Relaxed structures: CoAs

The crystal structure of CoAs was changed from Pnma to P63/mmc or wurtzite. The composition was held, and the atoms and the lattice relaxed within each structure's symmetry.

CoAs (P63mc), spin-polarized, relaxed in PBEsol (VASP):
{"group": "P6_3mc", "cell": {"a": 2.93, "c": 7.669}, "sites": [["As", "2b", "1/3", "2/3", 0.3386], ["Co", "2b", "1/3", "2/3", 0.0374]]}

CoAs (P63mc), spin-polarized, relaxed in r2SCAN (VASP) (doubtful):
{"group": "P6_3mc", "cell": {"a": 2.984, "c": 7.718}, "sites": [["As", "2b", "1/3", "2/3", 0.3397], ["Co", "2b", "1/3", "2/3", 0.0363]]}
